Zn5Sn7 (I4mm)

Zn5Sn7 was built from Ir5Sn7 (I4mm) by replacing Ir by Zn.

Method
Structure relaxed by PBE in the program VASP. Relaxed separately: the machine-learned potential PET-MAD-S 1.6.

Computing times, on virtual CPUs of a shared server
Method | k-points | One run
PBE (VASP) | 6×6×6 | 3.2 min on 8 CPUs
PET-MAD-S 1.6 | n/a | under 1 s on 1 CPU
One run is the wall time to compute the 12-atom cell from scratch, at fixed geometry with those k-points, plus any analysis of its bands, orbitals and charges, which differs between methods.

An atom moved by 0.9 Å as the cell relaxed, so its bonds may not be those that it was built with. A machine-learned potential finds that this structure, once disturbed, distorts and gains at least 16 meV per atom. The density of states is a broadened average over interpolated bands, and can be 20% or more from the value at the Fermi level itself.

Structure
Tetragonal, I4mm (No. 107), with a = 9.347 Å, c = 6.593 Å
Sn 8c (0.300, 0.300, 0.052), 4b (0, 1/2, 0.446), 2a (0, 0, 0.850)
Zn 8d (0, 0.241, 0.169), 2a (0, 0, 0.363)

Properties
Formation energy (eV/atom): PBE gives 0.119, PET-MAD-S 1.6 gives 0.204
Volume per atom (Å³): PBE gives 24.00, PET-MAD-S 1.6 gives 23.02
Density of states within 0.4 eV of E_F (states/eV per atom): PBE gives 0.45

It has no band gap in PBE. Local-orbital vdW-DF in the program SIESTA disagrees on the volume per atom, giving 26.13 Å³.

Stability
At 0 K, PET-MAD-S 1.6 finds it unstable against strain. In PBE it is unstable against its elements.